Relaxed structures: SnSi7

In SnSi7, every Si atom was replaced by C or Pb. Each began in the structure of SnSi7, and the atoms and the lattice relaxed within its symmetry.

SnC7 (Pmm2), relaxed in PBE:
{"group": "Pmm2", "cell": {"a": 2.753, "b": 5.716, "c": 4.017}, "sites": [["C", "1a", 0, 0, 0.3671], ["C", "1b", 0, 0.5, 0.2171], ["C", "1d", 0.5, 0.5, 0.9752], ["C", "2g", 0, 0.2742, 0.5024], ["C", "2h", 0.5, 0.2998, 0.7187], ["Sn", "1c", 0.5, 0, 0.9984]]}
